Relaxed structures: AuIn2

A uniaxial stress strained AuIn2 along [110]. Positive strain is tensile. The atoms and the rest of the lattice relaxed, so that the only stress is the imposed one.

AuIn2 (Fm-3m), relaxed in SOGGA11 (VASP):
{"group": "Fm-3m", "cell": {"a": 6.608}, "sites": [["Au", "4a", 0, 0, 0], ["In", "8c", 0.25, 0.25, 0.25]]}

AuIn2 (Fm-3m), relaxed in PBEsol+D3 (GPAW):
{"group": "Fm-3m", "cell": {"a": 6.467}, "sites": [["Au", "4a", 0, 0, 0], ["In", "8c", 0.25, 0.25, 0.25]]}

AuIn2 (Fm-3m), -0.75% uniaxial strain along [110], relaxed in r2SCAN (our DFT code):
{"group": "Immm", "cell": {"a": 4.615, "b": 4.653, "c": 6.612}, "sites": [["Au", "2a", 0, 0, 0], ["In", "4j", 0, 0.5, 0.2488]]}

AuIn2 (Fm-3m), -0.75% uniaxial strain along [110], relaxed in PBEsol (our DFT code):
{"group": "Immm", "cell": {"a": 4.593, "b": 4.633, "c": 6.575}, "sites": [["Au", "2a", 0, 0, 0], ["In", "4j", 0, 0.5, 0.2488]]}

AuIn2 (Fm-3m), -0.75% uniaxial strain along [110], relaxed in SOGGA11 (VASP):
{"group": "Immm", "cell": {"a": 4.638, "b": 4.681, "c": 6.634}, "sites": [["Au", "2a", 0, 0, 0], ["In", "4j", 0, 0.5, 0.2487]]}

AuIn2 (Fm-3m), -0.75% uniaxial strain along [110], relaxed in revTPSS (VASP):
{"group": "Immm", "cell": {"a": 4.589, "b": 4.626, "c": 6.575}, "sites": [["Au", "2a", 0, 0, 0], ["In", "4j", 0, 0.5, 0.2487]]}

AuIn2 (Fm-3m), -0.75% uniaxial strain along [110], relaxed in HSE06 (our DFT code):
{"group": "Immm", "cell": {"a": 4.621, "b": 4.666, "c": 6.61}, "sites": [["Au", "2a", 0, 0, 0], ["In", "4j", 0, 0.5, 0.2489]]}

AuIn2 (Fm-3m), -0.75% uniaxial strain along [110], relaxed in optB88-vdW (SIESTA):
{"group": "Immm", "cell": {"a": 4.717, "b": 4.763, "c": 6.744}, "sites": [["Au", "2a", 0, 0, 0], ["In", "4j", 0, 0.5, 0.2488]]}

AuIn2 (Fm-3m), +0.75% uniaxial strain along [110], relaxed in r2SCAN (our DFT code):
{"group": "Immm", "cell": {"a": 4.644, "b": 4.684, "c": 6.54}, "sites": [["Au", "2a", 0, 0, 0], ["In", "4j", 0, 0.5, 0.2486]]}

AuIn2 (Fm-3m), +0.75% uniaxial strain along [110], relaxed in PBEsol (our DFT code):
{"group": "Immm", "cell": {"a": 4.621, "b": 4.662, "c": 6.513}, "sites": [["Au", "2a", 0, 0, 0], ["In", "4j", 0, 0.5, 0.2487]]}

AuIn2 (Fm-3m), +0.75% uniaxial strain along [110], relaxed in SOGGA11 (VASP):
{"group": "Immm", "cell": {"a": 4.666, "b": 4.708, "c": 6.581}, "sites": [["Au", "2a", 0, 0, 0], ["In", "4j", 0, 0.5, 0.2488]]}

AuIn2 (Fm-3m), +0.75% uniaxial strain along [110], relaxed in revTPSS (VASP):
{"group": "Immm", "cell": {"a": 4.62, "b": 4.658, "c": 6.503}, "sites": [["Au", "2a", 0, 0, 0], ["In", "4j", 0, 0.5, 0.2487]]}

AuIn2 (Fm-3m), +0.75% uniaxial strain along [110], relaxed in HSE06 (our DFT code):
{"group": "Immm", "cell": {"a": 4.644, "b": 4.69, "c": 6.572}, "sites": [["Au", "2a", 0, 0, 0], ["In", "4j", 0, 0.5, 0.2489]]}

AuIn2 (Fm-3m), +0.75% uniaxial strain along [110], relaxed in optB88-vdW (SIESTA):
{"group": "Immm", "cell": {"a": 4.743, "b": 4.789, "c": 6.7}, "sites": [["Au", "2a", 0, 0, 0], ["In", "4j", 0, 0.5, 0.2489]]}

AuIn2 (Fm-3m), +1.5% uniaxial strain along [110], relaxed in r2SCAN (our DFT code):
{"group": "Immm", "cell": {"a": 4.633, "b": 4.719, "c": 6.516}, "sites": [["Au", "2a", 0, 0, 0], ["In", "4j", 0, 0.5, 0.2473]]}

AuIn2 (Fm-3m), +1.5% uniaxial strain along [110], relaxed in PBEsol (our DFT code):
{"group": "Immm", "cell": {"a": 4.611, "b": 4.697, "c": 6.49}, "sites": [["Au", "2a", 0, 0, 0], ["In", "4j", 0, 0.5, 0.2474]]}

AuIn2 (Fm-3m), +1.5% uniaxial strain along [110], relaxed in SOGGA11 (VASP):
{"group": "Immm", "cell": {"a": 4.659, "b": 4.743, "c": 6.556}, "sites": [["Au", "2a", 0, 0, 0], ["In", "4j", 0, 0.5, 0.2478]]}

AuIn2 (Fm-3m), +1.5% uniaxial strain along [110], relaxed in PBEsol+D3 (GPAW):
{"group": "Immm", "cell": {"a": 4.559, "b": 4.641, "c": 6.416}, "sites": [["Au", "2a", 0, 0, 0], ["In", "4j", 0, 0.5, 0.2475]]}

AuIn2 (Fm-3m), +1.5% uniaxial strain along [110], relaxed in revTPSS (VASP):
{"group": "Immm", "cell": {"a": 4.615, "b": 4.693, "c": 6.473}, "sites": [["Au", "2a", 0, 0, 0], ["In", "4j", 0, 0.5, 0.2475]]}

AuIn2 (Fm-3m), +1.5% uniaxial strain along [110], relaxed in optB88-vdW (SIESTA):
{"group": "Immm", "cell": {"a": 4.734, "b": 4.824, "c": 6.677}, "sites": [["Au", "2a", 0, 0, 0], ["In", "4j", 0, 0.5, 0.2478]]}

AuIn2 (Fm-3m), +1.5% uniaxial strain along [110], other dimensions held, relaxed in r2SCAN (our DFT code):
{"group": "Immm", "cell": {"a": 4.649, "b": 4.719, "c": 6.575}, "sites": [["Au", "2a", 0, 0, 0], ["In", "4j", 0, 0.5, 0.2478]]}

AuIn2 (Fm-3m), +1.5% uniaxial strain along [110], other dimensions held, relaxed in PBEsol (our DFT code):
{"group": "Immm", "cell": {"a": 4.628, "b": 4.697, "c": 6.544}, "sites": [["Au", "2a", 0, 0, 0], ["In", "4j", 0, 0.5, 0.248]]}

AuIn2 (Fm-3m), +1.5% uniaxial strain along [110], other dimensions held, relaxed in SOGGA11 (VASP):
{"group": "Immm", "cell": {"a": 4.673, "b": 4.743, "c": 6.608}, "sites": [["Au", "2a", 0, 0, 0], ["In", "4j", 0, 0.5, 0.2482]]}

AuIn2 (Fm-3m), +1.5% uniaxial strain along [110], other dimensions held, relaxed in revTPSS (VASP):
{"group": "Immm", "cell": {"a": 4.624, "b": 4.693, "c": 6.539}, "sites": [["Au", "2a", 0, 0, 0], ["In", "4j", 0, 0.5, 0.2478]]}

AuIn2 (Fm-3m), +1.5% uniaxial strain along [110], other dimensions held, relaxed in HSE06 (our DFT code):
{"group": "Immm", "cell": {"a": 4.655, "b": 4.725, "c": 6.584}, "sites": [["Au", "2a", 0, 0, 0], ["In", "4j", 0, 0.5, 0.2483]]}

AuIn2 (Fm-3m), +1.5% uniaxial strain along [110], other dimensions held, relaxed in optB88-vdW (SIESTA):
{"group": "Immm", "cell": {"a": 4.753, "b": 4.824, "c": 6.722}, "sites": [["Au", "2a", 0, 0, 0], ["In", "4j", 0, 0.5, 0.2484]]}
